Hf2ZrSSe3Te2 (Cm)

This crystal was built from Hf3SSe3Te2 (Cm; itself made from HfTe2 by substitution) by replacing 33.3% of the Hf by Zr in an ordered pattern.

r2SCAN+D3(BJ): meta-GGA DFT (VASP), gave the structure
HSE06+D3(BJ): hybrid DFT (VASP), at the r2SCAN+D3(BJ) geometry
rev-vdW-DF2: plane-wave DFT (VASP), relaxed for itself

Computing times, on virtual CPUs of a shared Intel Xeon server
Method | k-points | One run
r2SCAN+D3(BJ) (VASP) | 8×8×3 | not given
r2SCAN+D3(BJ) (GPAW) | 8×8×3 | 7.7 min on 8 CPUs
rev-vdW-DF2 (VASP) | 8×8×3 | not given
r2SCAN+rVV10 (VASP) | 8×8×3 | not given
v2-sregTM (VASP) | 8×8×3 | not given
HSE06+D3(BJ) (VASP) | 4×4×2 | not given
HSE03 (VASP) | 4×4×2 | not given
One run is the wall time to compute the 9-atom cell from scratch, at fixed geometry with those k-points, plus any analysis of its bands, orbitals and charges, which differs between methods.

Spin-orbit coupling is left out of the properties listed below, though the crystal holds Te. The formation energy's elemental references include the S8 molecule. The density of states is a broadened average over interpolated bands, and can be 20% or more from the value at the Fermi level itself.

{"space_group": "Cm (No. 8)", "abc_angstrom": [14.258, 3.815, 9.325], "angles": [90, 107.53, 90], "sites": [["S", "2a", 0.629, 0, 0.0481], ["Se", "2a", 0.6995, 0, 0.627], ["Se", "2a", 0.303, 0, 0.3597], ["Se", "2a", 0.0321, 0, 0.3085], ["Te", "2a", 0.9889, 0, 0.6927], ["Te", "2a", 0.3448, 0, 0.9713], ["Zr", "2a", 0.0043, 0, 0.0093], ["Hf", "2a", 0.332, 0, 0.6548], ["Hf", "2a", 0.6663, 0, 0.3287]]}

Property | r2SCAN+D3(BJ) | HSE06+D3(BJ) | rev-vdW-DF2
Band gap (eV) | 0.14 | 0.42 | 0.00
Formation energy (eV/atom) | −1.430 | n/a | −1.240
Volume per atom (Å³) | 26.87 | n/a | 26.38
Density of states within 0.4 eV of E_F (states/eV per atom) | n/a | n/a | 0.19